Relaxed structures: Al

A uniaxial stress strained pure Al along [111]. Positive strain is tensile. The atoms and the rest of the lattice relaxed, so that the only stress is the imposed one.

Al (Fm-3m), -2% uniaxial strain along [111], relaxed in PBEsol (VASP):
{"group": "R-3m", "cell": {"a": 2.856, "c": 6.815}, "sites": [["Al", "3a", 0, 0, 0]]}

Al (Fm-3m), -2% uniaxial strain along [111], relaxed in PBE (Quantum ESPRESSO):
{"group": "R-3m", "cell": {"a": 2.874, "c": 6.858}, "sites": [["Al", "3a", 0, 0, 0]]}

Al (Fm-3m), -1% uniaxial strain along [111], relaxed in PBEsol (VASP):
{"group": "R-3m", "cell": {"a": 2.847, "c": 6.884}, "sites": [["Al", "3a", 0, 0, 0]]}

Al (Fm-3m), -1% uniaxial strain along [111], relaxed in PBE (Quantum ESPRESSO):
{"group": "R-3m", "cell": {"a": 2.866, "c": 6.928}, "sites": [["Al", "3a", 0, 0, 0]]}

Al (Fm-3m), +1% uniaxial strain along [111], relaxed in PBEsol (VASP):
{"group": "R-3m", "cell": {"a": 2.829, "c": 7.023}, "sites": [["Al", "3a", 0, 0, 0]]}

Al (Fm-3m), +1% uniaxial strain along [111], relaxed in PBE (Quantum ESPRESSO):
{"group": "R-3m", "cell": {"a": 2.847, "c": 7.068}, "sites": [["Al", "3a", 0, 0, 0]]}

Al (Fm-3m), +2% uniaxial strain along [111], relaxed in PBEsol (VASP):
{"group": "R-3m", "cell": {"a": 2.825, "c": 7.093}, "sites": [["Al", "3a", 0, 0, 0]]}

Al (Fm-3m), +2% uniaxial strain along [111], relaxed in PBE (Quantum ESPRESSO):
{"group": "R-3m", "cell": {"a": 2.842, "c": 7.138}, "sites": [["Al", "3a", 0, 0, 0]]}

Al (Fm-3m), +2% uniaxial strain along [111], other dimensions held, relaxed in PBEsol (VASP):
{"group": "R-3m", "cell": {"a": 2.839, "c": 7.093}, "sites": [["Al", "3a", 0, 0, 0]]}

Al (Fm-3m), +2% uniaxial strain along [111], other dimensions held, relaxed in PBE (Quantum ESPRESSO):
{"group": "R-3m", "cell": {"a": 2.857, "c": 7.138}, "sites": [["Al", "3a", 0, 0, 0]]}
